Computed properties of Hf4Se3Te5 (P3m1)

The starting structure is that of HfTe2 (P-3m1), with 3/8 of the Te replaced by Se in one ordered arrangement.

PBE+D3(BJ): plane-wave DFT (VASP), gave the structure
SCAN: meta-GGA DFT (GPAW), at the PBE+D3(BJ) geometry

Computing times, on virtual CPUs of a shared server
Method | k-points | One run
PBE+D3(BJ) (VASP) | 9×9×1 | not given
SCAN (GPAW) | 9×9×1 | 2.5 min on 4 CPUs
One run is the wall time to compute the 12-atom cell from scratch, at fixed geometry with those k-points, plus any analysis of its bands, orbitals and charges, which differs between methods.

The density of states is a broadened average over interpolated bands, and can be 20% or more from the value at the Fermi level itself.

The crystal is trigonal, P3m1 (No. 156), with a = 3.809 Å, c = 25.803 Å. Its sites are Se 1c (2/3, 1/3, 0.3146), 1b (1/3, 2/3, 0.6874), 1b (1/3, 2/3, 0.9342); Te 1c (2/3, 1/3, 0.0646), 1b (1/3, 2/3, 0.1842), 1b (1/3, 2/3, 0.4300), 1c (2/3, 1/3, 0.5720), 1c (2/3, 1/3, 0.8178); Hf 1a (0, 0, 0.9924), 1a (0, 0, 0.2563), 1a (0, 0, 0.5010), 1a (0, 0, 0.7456).

Formation energy (eV/atom): PBE+D3(BJ) gives −1.003
Density of states within 0.4 eV of E_F (states/eV per atom): PBE+D3(BJ) gives 0.25, SCAN gives 0.20